Relaxed structures: PrOCl

In PrOCl, every Pr atom was replaced by Y or La. Each began in the structure of PrOCl, and the atoms and the lattice relaxed within its symmetry.

PrOCl (P4/nmm), spin-polarized, relaxed in PBEsol (VASP):
{"group": "P4/nmm", "origin": 2, "cell": {"a": 3.986, "c": 6.717}, "sites": [["Cl", "2c", 0.25, 0.25, 0.6309], ["O", "2a", 0.25, 0.75, 0], ["Pr", "2c", 0.25, 0.25, 0.1743]]}

YOCl (P4/nmm), held on the lattice of PrOCl, relaxed in PBEsol (VASP):
{"group": "P4/nmm", "origin": 2, "cell": {"a": 3.972, "c": 6.758}, "sites": [["Cl", "2c", 0.25, 0.25, 0.6321], ["O", "2a", 0.25, 0.75, 0], ["Y", "2c", 0.25, 0.25, 0.1598]]}
